ZnAl3AsSe4 (P1)

This crystal was modelled from ZnIn3AsSe4 (P1) by replacing In by Al.

We optimised the atoms and lattice with plane-wave HSE06 in VASP. For comparison we relaxed it with r2SCAN (VASP) and the machine-learned potential PET-MAD-S 1.6+D3(BJ).

Computing times, on virtual CPUs of a shared Intel Xeon server
Method | k-points | One run
HSE06 (VASP) | 3×3×3 | not given
r2SCAN (VASP) | 5×4×4 | not given
TASK (GPAW) | 5×4×4 | 3.6 min on 2 CPUs
PBE0 (VASP) | 3×2×2 | not given
PET-MAD-S 1.6+D3(BJ) | n/a | under 1 s on 1 CPU
One run is the wall time to compute the 9-atom cell from scratch, at fixed geometry with those k-points, plus any analysis of its bands, orbitals and charges, which differs between methods. Semilocal runs correct the energies, forces and stresses of HSE06 (VASP) for a coarse k-mesh, and a single run's time leaves them out.

The HSE06 k-mesh is coarse, which can put its gap about 0.05 eV off.

Property | Method and value
Band gap (eV) | HSE06 gives 3.29, r2SCAN gives 2.87
Formation energy (eV/atom) | HSE06 gives −0.906, r2SCAN gives −0.910, PET-MAD-S 1.6+D3(BJ) gives −0.898
Volume per atom (Å³) | HSE06 gives 23.98, r2SCAN gives 24.02, PET-MAD-S 1.6+D3(BJ) gives 23.51
Bulk modulus (GPa) | PET-MAD-S 1.6+D3(BJ) gives 47
Harmonic-mean hole mass (m_e) | r2SCAN gives 0.47

In HSE06 the gap is direct; the valence edge is mainly Se p.

At 0 K, PET-MAD-S 1.6+D3(BJ) finds no imaginary vibration in a supercell of 72 atoms.

data_ZnAl3AsSe4
_symmetry_space_group_name_H-M 'P1'
_symmetry_Int_Tables_number 1
_cell_length_a 5.587
_cell_length_b 6.779
_cell_length_c 6.844
_cell_angle_alpha 79.62
_cell_angle_beta 66.06
_cell_angle_gamma 65.69
loop_
_atom_site_label
_atom_site_fract_x
_atom_site_fract_y
_atom_site_fract_z
Zn1 0.0051 0.9967 0.0048
As1 0.1589 0.9036 0.3077
Se1 0.3624 0.1116 0.7039
Se2 0.7613 0.495 0.5094
Se3 0.5493 0.314 0.0949
Se4 0.9609 0.6853 0.8991
Al1 0.8012 0.8058 0.606
Al2 0.2257 0.2013 0.4003
Al3 0.6086 0.601 0.2058

Al has 1 As at 2.42 to 2.43 and 3 Se at 2.39 to 2.44 Å; Zn has 1 As at 2.44 and 3 Se at 2.48 to 2.49 Å.